Relaxed structures: CsNa2TaS4

In CsNa2TaS4, one Na atom in 8 was replaced by Ca, Cd or Pb. All runs used one cell of 32 atoms, in which the atoms and the lattice relaxed.

CsNa2TaS4 (I-42m), relaxed in r2SCAN:
{"group": "I-42m", "cell": {"a": 7.264, "c": 8.986}, "sites": [["Cs", "2a", 0, 0, 0], ["Na", "4d", 0, 0.5, 0.25], ["S", "8i", 0.1813, 0.1813, 0.6464], ["Ta", "2b", 0, 0, 0.5]]}

CsNa2TaS4 (I-42m), relaxed in r2SCAN+rVV10:
{"group": "I-42m", "cell": {"a": 7.224, "c": 8.845}, "sites": [["Cs", "2a", 0, 0, 0], ["Na", "4d", 0, 0.5, 0.25], ["S", "8i", 0.1824, 0.1824, 0.6481], ["Ta", "2b", 0, 0, 0.5]]}

Ca substituting for Na in CsNa2TaS4 (I-42m), 1 in 8, relaxed in r2SCAN:
{"group": "I-4", "cell": {"a": 10.27, "c": 17.973}, "sites": [["Ca", "2b", 0, 0, 0.5], ["Cs", "8g", 0.2418, 0.2453, 0.1275], ["Na", "2a", 0, 0, 0], ["Na", "2c", 0, 0.5, 0.25], ["Na", "2d", 0, 0.5, 0.75], ["Na", "4e", 0, 0, 0.2461], ["Na", "4f", 0, 0.5, 0.5033], ["S", "8g", 0.0618, 0.7526, 0.6947], ["S", "8g", 0.0648, 0.2462, 0.4514], ["S", "8g", 0.0692, 0.2503, 0.949], ["S", "8g", 0.0751, 0.7471, 0.1981], ["Ta", "8g", 0.2455, 0.7514, 0.6234]]}

Ca substituting for Na in CsNa2TaS4 (I-42m), 1 in 8, relaxed in PBEsol:
{"group": "I-4", "cell": {"a": 10.204, "c": 17.638}, "sites": [["Ca", "2b", 0, 0, 0.5], ["Cs", "8g", 0.2418, 0.2453, 0.1276], ["Na", "2a", 0, 0, 0], ["Na", "2c", 0, 0.5, 0.25], ["Na", "2d", 0, 0.5, 0.75], ["Na", "4e", 0, 0, 0.2456], ["Na", "4f", 0, 0.5, 0.5035], ["S", "8g", 0.0602, 0.7526, 0.6952], ["S", "8g", 0.0635, 0.2461, 0.4526], ["S", "8g", 0.068, 0.2503, 0.9499], ["S", "8g", 0.0746, 0.7471, 0.1989], ["Ta", "8g", 0.2451, 0.7516, 0.6231]]}

Ca substituting for Na in CsNa2TaS4 (I-42m), 1 in 8, relaxed in r2SCAN+rVV10:
{"group": "I-4", "cell": {"a": 10.221, "c": 17.679}, "sites": [["Ca", "2b", 0, 0, 0.5], ["Cs", "8g", 0.2416, 0.2455, 0.1273], ["Na", "2a", 0, 0, 0], ["Na", "2c", 0, 0.5, 0.25], ["Na", "2d", 0, 0.5, 0.75], ["Na", "4e", 0, 0, 0.2452], ["Na", "4f", 0, 0.5, 0.5042], ["S", "8g", 0.0607, 0.753, 0.6951], ["S", "8g", 0.0639, 0.2476, 0.4523], ["S", "8g", 0.0679, 0.2498, 0.9496], ["S", "8g", 0.074, 0.7473, 0.1993], ["Ta", "8g", 0.246, 0.7514, 0.6235]]}

Ca substituting for Na in CsNa2TaS4 (I-42m), 1 in 8, relaxed in HSE06:
{"group": "I-4", "cell": {"a": 10.278, "c": 18.178}, "sites": [["Ca", "2b", 0, 0, 0.5], ["Cs", "8g", 0.2416, 0.245, 0.1278], ["Na", "2a", 0, 0, 0], ["Na", "2c", 0, 0.5, 0.25], ["Na", "2d", 0, 0.5, 0.75], ["Na", "4e", 0, 0, 0.2472], ["Na", "4f", 0, 0.5, 0.5034], ["S", "8g", 0.0622, 0.752, 0.6938], ["S", "8g", 0.0649, 0.2452, 0.4502], ["S", "8g", 0.0698, 0.2505, 0.9482], ["S", "8g", 0.0757, 0.7473, 0.1973], ["Ta", "8g", 0.2454, 0.7513, 0.6235]]}

Cd substituting for Na in CsNa2TaS4 (I-42m), 1 in 8, spin-polarized, relaxed in r2SCAN:
{"group": "I-4", "cell": {"a": 10.249, "c": 17.964}, "sites": [["Cd", "2b", 0, 0, 0.5], ["Cs", "8g", 0.2477, 0.2492, 0.6261], ["Na", "2a", 0, 0, 0], ["Na", "2c", 0, 0.5, 0.25], ["Na", "2d", 0, 0.5, 0.75], ["Na", "4e", 0, 0, 0.2507], ["Na", "4f", 0, 0.5, 0.0032], ["S", "8g", 0.0666, 0.252, 0.9497], ["S", "8g", 0.0676, 0.7489, 0.1957], ["S", "8g", 0.0688, 0.2406, 0.4493], ["S", "8g", 0.0693, 0.7495, 0.6987], ["Ta", "8g", 0.2478, 0.2513, 0.876]]}

Cd substituting for Na in CsNa2TaS4 (I-42m), 1 in 8, spin-polarized, relaxed in PBEsol:
{"group": "I-4", "cell": {"a": 10.172, "c": 17.659}, "sites": [["Cd", "2b", 0, 0, 0.5], ["Cs", "8g", 0.2468, 0.2497, 0.6262], ["Na", "2a", 0, 0, 0], ["Na", "2c", 0, 0.5, 0.25], ["Na", "2d", 0, 0.5, 0.75], ["Na", "4e", 0, 0, 0.2507], ["Na", "4f", 0, 0.5, 0.0054], ["S", "8g", 0.0656, 0.253, 0.9512], ["S", "8g", 0.0664, 0.7485, 0.1955], ["S", "8g", 0.0668, 0.2374, 0.4501], ["S", "8g", 0.0683, 0.7493, 0.7001], ["Ta", "8g", 0.2478, 0.7479, 0.6236]]}

Cd substituting for Na in CsNa2TaS4 (I-42m), 1 in 8, spin-polarized, relaxed in r2SCAN+rVV10:
{"group": "I-4", "cell": {"a": 10.195, "c": 17.672}, "sites": [["Cd", "2b", 0, 0, 0.5], ["Cs", "8g", 0.2479, 0.2495, 0.6255], ["Na", "2a", 0, 0, 0], ["Na", "2c", 0, 0.5, 0.25], ["Na", "2d", 0, 0.5, 0.75], ["Na", "4e", 0, 0, 0.2512], ["Na", "4f", 0, 0.5, 0.0036], ["S", "8g", 0.0655, 0.252, 0.9507], ["S", "8g", 0.0666, 0.7492, 0.1968], ["S", "8g", 0.0676, 0.2408, 0.45], ["S", "8g", 0.0679, 0.7495, 0.6993], ["Ta", "8g", 0.2477, 0.2512, 0.876]]}

Cd substituting for Na in CsNa2TaS4 (I-42m), 1 in 8, spin-polarized, relaxed in HSE06:
{"group": "I-4", "cell": {"a": 10.274, "c": 18.166}, "sites": [["Cd", "2b", 0, 0, 0.5], ["Cs", "8g", 0.2484, 0.2491, 0.6259], ["Na", "2a", 0, 0, 0], ["Na", "2c", 0, 0.5, 0.25], ["Na", "2d", 0, 0.5, 0.75], ["Na", "4e", 0, 0, 0.2516], ["Na", "4f", 0, 0.5, 0.0008], ["S", "8g", 0.0672, 0.251, 0.9483], ["S", "8g", 0.0681, 0.7497, 0.1958], ["S", "8g", 0.0701, 0.7492, 0.6975], ["S", "8g", 0.0702, 0.2435, 0.4481], ["Ta", "8g", 0.2478, 0.2503, 0.8756]]}

Pb substituting for Na in CsNa2TaS4 (I-42m), 1 in 8, spin-polarized, relaxed in r2SCAN:
{"group": "I-4", "cell": {"a": 10.382, "c": 17.726}, "sites": [["Cs", "8g", 0.2451, 0.2508, 0.1252], ["Na", "2a", 0, 0, 0], ["Na", "2c", 0, 0.5, 0.25], ["Na", "2d", 0, 0.5, 0.75], ["Na", "4e", 0, 0, 0.2672], ["Na", "4f", 0, 0.5, 0.5111], ["Pb", "2b", 0, 0, 0.5], ["S", "8g", 0.0646, 0.2455, 0.9489], ["S", "8g", 0.0679, 0.7562, 0.2027], ["S", "8g", 0.0717, 0.7459, 0.6939], ["S", "8g", 0.076, 0.2621, 0.4493], ["Ta", "8g", 0.2431, 0.7564, 0.1252]]}

Pb substituting for Na in CsNa2TaS4 (I-42m), 1 in 8, spin-polarized, relaxed in PBEsol:
{"group": "I-4", "cell": {"a": 10.307, "c": 17.419}, "sites": [["Cs", "8g", 0.245, 0.2493, 0.1255], ["Na", "2a", 0, 0, 0], ["Na", "2c", 0, 0.5, 0.25], ["Na", "2d", 0, 0.5, 0.75], ["Na", "4e", 0, 0, 0.268], ["Na", "4f", 0, 0.5, 0.5094], ["Pb", "2b", 0, 0, 0.5], ["S", "8g", 0.0635, 0.2465, 0.9507], ["S", "8g", 0.0672, 0.756, 0.2032], ["S", "8g", 0.0698, 0.7459, 0.6945], ["S", "8g", 0.0741, 0.258, 0.4496], ["Ta", "8g", 0.2431, 0.2438, 0.875]]}

Pb substituting for Na in CsNa2TaS4 (I-42m), 1 in 8, spin-polarized, relaxed in r2SCAN+rVV10:
{"group": "I-4", "cell": {"a": 10.318, "c": 17.463}, "sites": [["Cs", "8g", 0.245, 0.2504, 0.1251], ["Na", "2a", 0, 0, 0], ["Na", "2c", 0, 0.5, 0.25], ["Na", "2d", 0, 0.5, 0.75], ["Na", "4e", 0, 0, 0.2693], ["Na", "4f", 0, 0.5, 0.5131], ["Pb", "2b", 0, 0, 0.5], ["S", "8g", 0.0637, 0.2451, 0.9499], ["S", "8g", 0.0663, 0.7571, 0.204], ["S", "8g", 0.0705, 0.7453, 0.6943], ["S", "8g", 0.0745, 0.263, 0.4495], ["Ta", "8g", 0.2424, 0.7566, 0.1254]]}

Pb substituting for Na in CsNa2TaS4 (I-42m), 1 in 8, spin-polarized, relaxed in HSE06:
{"group": "I-4", "cell": {"a": 10.403, "c": 17.88}, "sites": [["Cs", "8g", 0.2447, 0.2511, 0.1254], ["Na", "2a", 0, 0, 0], ["Na", "2c", 0, 0.5, 0.25], ["Na", "2d", 0, 0.5, 0.75], ["Na", "4e", 0, 0, 0.266], ["Na", "4f", 0, 0.5, 0.5101], ["Pb", "2b", 0, 0, 0.5], ["S", "8g", 0.0649, 0.2456, 0.9478], ["S", "8g", 0.0692, 0.7554, 0.2018], ["S", "8g", 0.0722, 0.7464, 0.6934], ["S", "8g", 0.0774, 0.2614, 0.4495], ["Ta", "8g", 0.2437, 0.7562, 0.125]]}
